Relaxed structures: Sc2InGaO6

A uniaxial stress strained Sc2InGaO6 along [11-20]. Positive strain is tensile. The atoms and the rest of the lattice relaxed, so that the only stress is the imposed one.

Sc2InGaO6 (R3), -0.75% uniaxial strain along [11-20], relaxed in r2SCAN (VASP):
10
Lattice="2.6284 -4.7431 -1.5382 -0.0027 -4.7417 3.0672 -2.6339 -4.7462 -1.5383" pbc="T T T"
O 0.785 -5.961 -1.763
O -0.99 -8.27 -1.619
O 1.872 -8.264 -0.065
Ga -0.01 -12.134 -0.012
Sc -0.007 -9.142 -0.001
In 0 -5.105 -0.008
Sc 0.001 -2.081 0.003
O -1.906 -5.966 0.186
O 1.104 -5.965 1.564
O -0.891 -8.266 1.668

Sc2InGaO6 (R3), -0.75% uniaxial strain along [11-20], relaxed in PBEsol (VASP):
10
Lattice="2.6218 -4.7269 -1.5348 -0.0028 -4.7255 3.0603 -2.6275 -4.7301 -1.5348" pbc="T T T"
O 0.791 -5.937 -1.766
O -0.989 -8.24 -1.607
O 1.861 -8.235 -0.07
Ga -0.01 -12.101 -0.012
Sc -0.008 -9.11 -0.001
In 0.001 -5.096 -0.008
Sc 0.001 -2.074 0.004
O -1.912 -5.942 0.182
O 1.103 -5.941 1.572
O -0.881 -8.236 1.662

Sc2InGaO6 (R3), +0.75% uniaxial strain along [11-20], relaxed in r2SCAN (VASP):
10
Lattice="2.6739 -4.7254 -1.5225 0.003 -4.7266 3.0541 -2.668 -4.7221 -1.5227" pbc="T T T"
O 0.804 -5.943 -1.741
O -1.003 -8.23 -1.598
O 1.911 -8.236 -0.053
Ga 0.01 -12.09 0.012
Sc 0.007 -9.103 0.001
In 0 -5.09 0.008
Sc -0.001 -2.068 -0.003
O -1.924 -5.938 0.19
O 1.137 -5.939 1.563
O -0.897 -8.234 1.666

Sc2InGaO6 (R3), +0.75% uniaxial strain along [11-20], relaxed in PBEsol (VASP):
10
Lattice="2.6672 -4.7082 -1.5192 0.003 -4.7093 3.047 -2.6614 -4.7049 -1.5192" pbc="T T T"
O 0.81 -5.918 -1.744
O -1.002 -8.199 -1.585
O 1.899 -8.205 -0.059
Ga 0.01 -12.054 0.011
Sc 0.007 -9.069 0.001
In 0 -5.079 0.008
Sc -0.001 -2.06 -0.003
O -1.929 -5.913 0.186
O 1.136 -5.914 1.57
O -0.887 -8.202 1.659

Sc2InGaO6 (R3), +1.5% uniaxial strain along [11-20], relaxed in r2SCAN (VASP):
10
Lattice="2.6967 -4.7169 -1.5152 0.0064 -4.7189 3.0479 -2.6849 -4.71 -1.5158" pbc="T T T"
O 0.813 -5.934 -1.731
O -1.009 -8.211 -1.588
Ga 0.021 -12.068 0.022
Sc 0.014 -9.084 0.001
O 1.931 -8.223 -0.048
In 0 -5.082 0.015
Sc -0.001 -2.061 -0.006
O -1.933 -5.924 0.192
O 1.153 -5.926 1.562
O -0.899 -8.217 1.664

Sc2InGaO6 (R3), +1.5% uniaxial strain along [11-20], relaxed in PBEsol (VASP):
10
Lattice="2.69 -4.6992 -1.5119 0.006 -4.7012 3.0406 -2.6782 -4.6924 -1.5121" pbc="T T T"
O 0.82 -5.908 -1.734
O -1.008 -8.178 -1.575
O 1.919 -8.19 -0.054
Ga 0.02 -12.032 0.022
Sc 0.015 -9.048 0.001
In -0.001 -5.071 0.015
Sc -0.001 -2.053 -0.007
O -1.938 -5.898 0.188
O 1.152 -5.9 1.569
O -0.889 -8.185 1.657

Sc2InGaO6 (R3), +1.5% uniaxial strain along [11-20], other dimensions held, relaxed in r2SCAN (VASP):
10
Lattice="2.6908 -4.7337 -1.5306 0 -4.7337 3.0612 -2.6908 -4.7337 -1.5306" pbc="T T T"
O 0.805 -5.956 -1.749
O -1.017 -8.246 -1.607
O 1.92 -8.25 -0.059
Ga 0.004 -12.115 0.005
Sc 0.002 -9.123 -0.007
In -0.006 -5.102 0.006
Sc -0.002 -2.072 -0.005
O -1.942 -5.949 0.186
O 1.143 -5.946 1.565
O -0.907 -8.247 1.665

Sc2InGaO6 (R3), +1.5% uniaxial strain along [11-20], other dimensions held, relaxed in PBEsol (VASP):
10
Lattice="2.6841 -4.7175 -1.5268 0 -4.7175 3.0535 -2.6841 -4.7175 -1.5268" pbc="T T T"
O 0.812 -5.932 -1.752
O -1.016 -8.216 -1.594
O 1.907 -8.22 -0.064
Ga 0.003 -12.082 0.005
Sc 0.003 -9.091 -0.006
In -0.006 -5.091 0.006
Sc -0.002 -2.064 -0.006
O -1.947 -5.925 0.182
O 1.142 -5.922 1.572
O -0.896 -8.217 1.658
